Relaxed structures from a DFT study of interstitial Cu in In2O3 (Ia-3)

They can include metastable forms, forms that only their symmetry keeps from distorting, and reference structures, such as a clean host or a free molecule. Many lattices were held, and may come from another functional.

A supercell with the defect (1 Cu, 32 In and 48 O atoms, charge +1), relaxed in r2SCAN:
81
Lattice="0 0 -10.1756 0 10.1756 0 10.1756 0 0" pbc="T T T"
In 5.088 0.012 -10.157
In 7.634 2.188 -10.171
In 0.019 5.088 -10.163
In 5.089 5.088 -10.174
In 2.526 7.989 -10.155
O 3.653 1.342 -9.206
O 6.518 3.744 -9.217
O 1.426 6.434 -9.206
O 8.748 8.831 -9.212
O 9.21 1.429 -8.833
O 0.969 3.653 -8.833
O 8.838 6.06 -8.753
O 6.068 6.511 -8.83
O 4.12 8.751 -8.825
O 6.434 0.97 -8.75
O 3.744 4.119 -8.745
O 1.343 9.21 -8.747
In 5.081 2.522 -8.012
In 0.004 7.634 -7.988
In 2.164 5.081 -7.654
In 7.989 0.02 -7.649
In 7.303 5.083 -7.643
In 2.888 10.173 -7.629
In 10.173 2.546 -7.287
In 5.1 7.642 -7.291
O 3.705 6.072 -6.562
O 1.342 0.969 -6.523
O 6.072 3.614 -6.47
O 8.825 4.118 -6.5
O 9.245 8.787 -6.462
O 6.45 9.217 -6.519
O 4.119 1.43 -6.432
O 0.959 6.518 -6.431
O 8.751 1.35 -6.055
O 1.43 3.744 -6.057
O 3.676 8.825 -6.057
O 6.497 6.422 -6.041
In 4.876 4.876 -5.299
In 7.71 8.059 -5.163
In 0.012 0.019 -5.087
In 5.088 0.002 -5.086
In 2.522 2.163 -5.094
In 7.642 2.885 -5.075
In 0.002 5.089 -5.087
In 2.533 7.303 -5.093
O 6.511 1.346 -4.107
O 3.613 3.705 -4.103
O 8.722 6.439 -4.124
O 1.423 8.838 -4.116
Cu 6.301 6.299 -3.875
O 4.135 6.497 -3.754
O 3.744 0.959 -3.658
O 0.97 1.426 -3.741
O 9.217 3.657 -3.725
O 6.422 4.135 -3.678
O 1.346 6.068 -3.664
O 6.052 8.722 -3.737
O 8.835 9.219 -3.674
In 5.083 2.533 -2.872
In 10.171 7.638 -2.887
In 2.188 0.004 -2.542
In 8.059 5.013 -2.465
In 2.885 5.1 -2.534
In 7.289 10.172 -2.538
In 0.02 2.526 -2.186
In 5.013 7.71 -2.117
O 6.439 6.052 -1.453
O 8.831 0.964 -1.428
O 4.118 3.676 -1.35
O 1.35 4.12 -1.425
O 3.714 9.245 -1.388
O 6.06 1.423 -1.338
O 9.218 6.502 -1.341
O 0.964 8.748 -1.344
O 1.429 1.343 -0.966
O 3.657 6.45 -0.959
O 6.502 8.835 -0.957
O 8.787 3.714 -0.93
In 0 0 0
In 2.546 2.888 -0.003
In 7.637 7.289 -0.004

A supercell with the defect (1 Cu, 64 In and 96 O atoms, charge +1), relaxed in r2SCAN:
161
Lattice="-10.1756 -10.1756 0 -10.1756 0 -10.1756 0 -10.1756 -10.1756" pbc="T T T"
O -11.604 -11.523 -19.385
O -14.287 -13.842 -18.993
O -16.607 -16.236 -18.917
In -13.052 -15.268 -17.818
In -12.365 -10.156 -17.829
In -15.254 -12.709 -17.467
In -10.182 -7.628 -17.465
O -16.645 -14.281 -16.737
O -13.901 -11.138 -16.696
O -8.837 -9.205 -16.701
O -16.236 -18.917 -16.608
O -14.281 -16.737 -16.644
O -11.103 -11.568 -16.639
O -18.916 -16.607 -16.236
O -13.854 -13.929 -16.214
O -11.603 -8.831 -16.235
In -15.471 -15.471 -15.471
In -12.709 -17.467 -15.254
In -17.818 -13.052 -15.268
In -12.64 -12.29 -15.341
In -10.161 -10.158 -15.262
In -7.657 -8.012 -15.268
In -10.175 -5.09 -15.263
O -13.843 -18.992 -14.286
O -16.737 -16.645 -14.281
O -11.634 -13.913 -14.3
O -8.752 -11.519 -14.293
O -13.837 -8.847 -14.292
Cu -14.044 -14.044 -14.048
O -11.138 -16.695 -13.901
O -13.93 -16.211 -13.854
O -16.212 -13.855 -13.93
O -14.3 -11.634 -13.913
O -9.207 -8.753 -13.914
O -11.145 -6.516 -13.922
O -18.992 -14.286 -13.842
O -8.848 -14.292 -13.837
O -11.517 -11.135 -13.849
O -6.433 -9.211 -13.836
In -15.269 -17.818 -13.052
In -10.176 -12.716 -13.063
In -17.467 -15.254 -12.709
In -13.063 -10.177 -12.716
In -7.975 -10.181 -12.713
In -2.889 -10.182 -12.72
In -12.379 -5.09 -12.722
In -12.292 -15.34 -12.64
In -10.156 -17.829 -12.366
In -5.09 -12.722 -12.379
In -10.177 -7.631 -12.375
In -15.339 -12.642 -12.291
O -11.523 -19.384 -11.604
O -8.831 -16.234 -11.603
O -13.913 -14.301 -11.631
O -6.434 -11.15 -11.6
O -16.638 -11.104 -11.568
O -11.52 -9.211 -11.604
O -8.828 -6.058 -11.602
O -11.135 -13.849 -11.517
O -19.384 -11.603 -11.523
O -9.21 -11.604 -11.519
O -14.293 -8.752 -11.519
O -4.118 -8.751 -11.517
O -6.059 -6.5 -11.53
O -11.147 -3.665 -11.521
O -11.6 -6.434 -11.15
O -11.568 -16.638 -11.104
O -16.696 -13.902 -11.138
O -6.516 -13.922 -11.145
O -13.849 -11.517 -11.135
O -3.665 -11.521 -11.147
O -8.751 -8.83 -11.148
In -7.628 -17.464 -10.182
In -10.158 -15.262 -10.162
In -5.09 -15.263 -10.176
In -12.716 -13.063 -10.176
In -17.829 -12.366 -10.156
In -7.631 -12.375 -10.177
In -15.262 -10.162 -10.158
In -10.174 -10.174 -10.174
In -5.092 -10.179 -10.177
In -12.713 -7.975 -10.181
In -2.551 -7.991 -10.168
In -7.635 -7.289 -10.174
In -10.176 -5.092 -10.18
In -5.087 -5.091 -10.175
In -12.72 -2.889 -10.182
O -8.753 -13.913 -9.207
O -11.604 -11.519 -9.21
O -16.701 -8.837 -9.205
O -6.514 -8.83 -9.208
O -13.836 -6.433 -9.212
O -3.661 -6.433 -9.212
O -8.749 -3.75 -9.206
O -9.205 -16.7 -8.837
O -11.519 -14.293 -8.752
O -14.292 -13.837 -8.847
O -16.234 -11.604 -8.831
O -6.057 -11.602 -8.829
O -8.83 -11.148 -8.75
O -13.914 -9.207 -8.753
O -11.149 -8.751 -8.831
O -0.967 -8.748 -8.837
O -9.207 -6.514 -8.83
O -6.433 -6.058 -8.756
O -11.517 -4.118 -8.752
O -3.75 -9.206 -8.749
O -8.836 -0.967 -8.748
In -10.181 -12.713 -7.975
In -15.268 -7.657 -8.012
In -5.092 -7.63 -7.976
In -10.168 -2.551 -7.992
In -8.012 -15.268 -7.657
In -17.464 -10.182 -7.629
In -12.375 -10.177 -7.631
In -7.289 -10.174 -7.635
In -7.976 -5.092 -7.63
In -2.887 -5.09 -7.634
In -10.175 -7.635 -7.289
In -5.088 -2.546 -7.29
O -13.922 -11.145 -6.516
O -8.83 -9.208 -6.514
O -11.53 -6.059 -6.5
O -1.342 -6.059 -6.516
O -6.436 -4.117 -6.516
O -9.212 -13.835 -6.433
O -11.15 -11.6 -6.434
O -6.058 -8.757 -6.433
O -4.117 -6.516 -6.435
O -9.213 -3.66 -6.433
O -6.5 -11.53 -6.059
O -11.602 -8.829 -6.058
O -8.756 -6.433 -6.057
O -3.664 -3.745 -6.066
O -6.517 -1.342 -6.059
In -12.722 -12.379 -5.09
In -15.263 -10.175 -5.09
In -10.18 -10.176 -5.092
In -5.091 -10.176 -5.087
In -7.631 -7.976 -5.092
In -2.546 -7.29 -5.088
In -10.176 -5.086 -5.091
In -5.09 -5.09 -5.09
In -7.635 -2.887 -5.09
O -8.751 -11.516 -4.118
O -6.516 -6.435 -4.117
O -1.424 -3.746 -4.118
O -9.206 -8.748 -3.75
O -11.521 -11.147 -3.665
O -6.433 -9.213 -3.661
O -3.745 -6.066 -3.664
O -6.067 -3.664 -3.745
O -4.118 -1.424 -3.746
In -10.182 -12.72 -2.888
In -5.09 -7.635 -2.887
In -7.991 -10.169 -2.551
In -7.291 -5.088 -2.547
O -3.746 -4.118 -1.424
O -6.059 -6.517 -1.342
O -8.748 -8.836 -0.967
In -0.004 -0.004 -0.005

A supercell with the defect (1 Cu, 32 In and 48 O atoms, charge +1), relaxed in HSE06:
81
Lattice="0 0 -10.1514 0 10.1514 0 10.1514 0 0" pbc="T T T"
In 5.073 0.012 -10.134
In 7.613 2.178 -10.149
In 0.017 5.073 -10.14
In 2.517 7.969 -10.132
O 3.644 1.339 -9.185
O 6.499 3.733 -9.196
O 1.419 6.417 -9.184
O 8.725 8.807 -9.192
O 9.184 1.422 -8.814
O 0.967 3.644 -8.812
O 6.052 6.492 -8.812
O 4.106 8.729 -8.806
O 6.417 0.968 -8.733
O 3.732 4.106 -8.731
O 8.813 6.045 -8.735
O 1.338 9.184 -8.73
In 5.066 2.515 -7.995
In 0.002 7.613 -7.974
In 7.969 0.019 -7.635
In 2.157 5.066 -7.636
In 7.28 5.069 -7.628
In 2.881 10.146 -7.613
In 10.146 2.538 -7.271
In 5.084 7.62 -7.275
O 1.339 0.967 -6.508
O 6.051 3.609 -6.456
O 8.799 4.105 -6.486
O 3.695 6.051 -6.543
O 9.221 8.766 -6.452
O 6.434 9.191 -6.505
O 4.105 1.421 -6.42
O 0.955 6.499 -6.419
O 8.729 1.346 -6.045
O 1.42 3.732 -6.046
O 6.478 6.408 -6.033
O 3.666 8.799 -6.046
In 4.873 4.873 -5.279
In 7.693 8.042 -5.159
In 0.011 0.017 -5.078
In 2.515 2.157 -5.085
In 7.62 2.877 -5.067
In 10.149 5.075 -5.078
In 2.524 7.28 -5.083
In 5.073 10.149 -5.076
O 6.492 1.339 -4.1
O 3.608 3.695 -4.1
O 8.698 6.424 -4.113
O 1.416 8.813 -4.107
Cu 6.301 6.301 -3.851
O 3.733 0.956 -3.653
O 0.968 1.419 -3.735
O 9.191 3.646 -3.718
O 6.408 4.118 -3.673
O 1.339 6.052 -3.659
O 4.118 6.478 -3.744
O 6.038 8.698 -3.728
O 8.81 9.193 -3.672
In 5.069 2.524 -2.871
In 10.144 7.616 -2.883
In 2.178 0.002 -2.539
In 8.042 4.992 -2.458
In 2.877 5.084 -2.532
In 7.268 10.144 -2.535
In 0.019 2.517 -2.183
In 4.992 7.693 -2.11
O 6.423 6.038 -1.454
O 8.807 0.959 -1.426
O 4.105 3.666 -1.353
O 1.346 4.107 -1.422
O 3.7 9.221 -1.385
O 6.045 1.416 -1.339
O 9.193 6.48 -1.341
O 0.959 8.725 -1.345
O 1.422 1.338 -0.968
O 3.646 6.434 -0.96
O 6.48 8.81 -0.959
O 8.766 3.7 -0.93
In 2.538 2.881 -0.006
In 5.075 5.073 -0.002
In 7.616 7.268 -0.008
In 10.148 10.149 -0.003

A supercell with the defect (1 Cu, 32 In and 48 O atoms, charge +1), relaxed in PBEsol:
81
Lattice="0 0 -10.1698 0 10.1698 0 10.1698 0 0" pbc="T T T"
In 5.084 0.008 -10.154
In 7.628 2.184 -10.168
In 0.016 5.084 -10.162
In 5.085 5.084 -10.168
In 2.525 7.984 -10.153
O 3.649 1.338 -9.204
O 6.511 3.74 -9.211
O 1.421 6.43 -9.203
O 8.744 8.825 -9.205
O 9.201 1.425 -8.829
O 0.966 3.649 -8.832
O 8.832 6.055 -8.751
O 6.066 6.504 -8.822
O 4.116 8.745 -8.822
O 6.43 0.967 -8.749
O 3.739 4.113 -8.744
O 1.34 9.201 -8.745
In 5.076 2.515 -8.015
In 0.002 7.628 -7.986
In 2.155 5.076 -7.655
In 7.984 0.017 -7.645
In 7.296 5.078 -7.639
In 2.887 10.164 -7.627
In 10.164 2.543 -7.283
In 5.098 7.637 -7.285
O 3.698 6.071 -6.565
O 1.338 0.966 -6.521
O 6.071 3.605 -6.472
O 8.818 4.113 -6.496
O 9.234 8.779 -6.457
O 6.444 9.208 -6.513
O 4.113 1.426 -6.431
O 0.959 6.511 -6.43
O 8.745 1.348 -6.054
O 1.426 3.739 -6.057
O 3.674 8.818 -6.057
O 6.489 6.413 -6.035
In 4.853 4.853 -5.317
In 7.7 8.052 -5.152
In 0.008 0.016 -5.086
In 5.083 0.002 -5.085
In 2.515 2.155 -5.094
In 7.637 2.885 -5.072
In 0.002 5.085 -5.086
In 2.531 7.297 -5.092
O 6.504 1.348 -4.104
O 3.604 3.698 -4.099
O 8.723 6.434 -4.122
O 1.419 8.832 -4.115
Cu 6.268 6.268 -3.902
O 4.135 6.489 -3.757
O 3.74 0.959 -3.659
O 0.966 1.421 -3.74
O 9.208 3.657 -3.726
O 6.413 4.135 -3.68
O 1.348 6.066 -3.666
O 6.047 8.723 -3.736
O 8.828 9.212 -3.671
In 5.078 2.531 -2.873
In 10.166 7.633 -2.888
In 2.184 0.002 -2.542
In 8.052 5.018 -2.47
In 2.885 5.098 -2.533
In 7.282 10.166 -2.537
In 0.017 2.525 -2.186
In 5.018 7.7 -2.118
O 8.825 0.965 -1.426
O 4.112 3.674 -1.352
O 1.348 4.116 -1.425
O 6.434 6.048 -1.447
O 3.713 9.234 -1.391
O 6.055 1.419 -1.338
O 9.212 6.5 -1.342
O 0.965 8.744 -1.345
O 1.425 1.341 -0.969
O 3.657 6.444 -0.962
O 6.499 8.828 -0.958
O 8.779 3.713 -0.936
In 2.542 2.887 -0.006
In 7.633 7.282 -0.004
In 10.168 10.168 -0.002
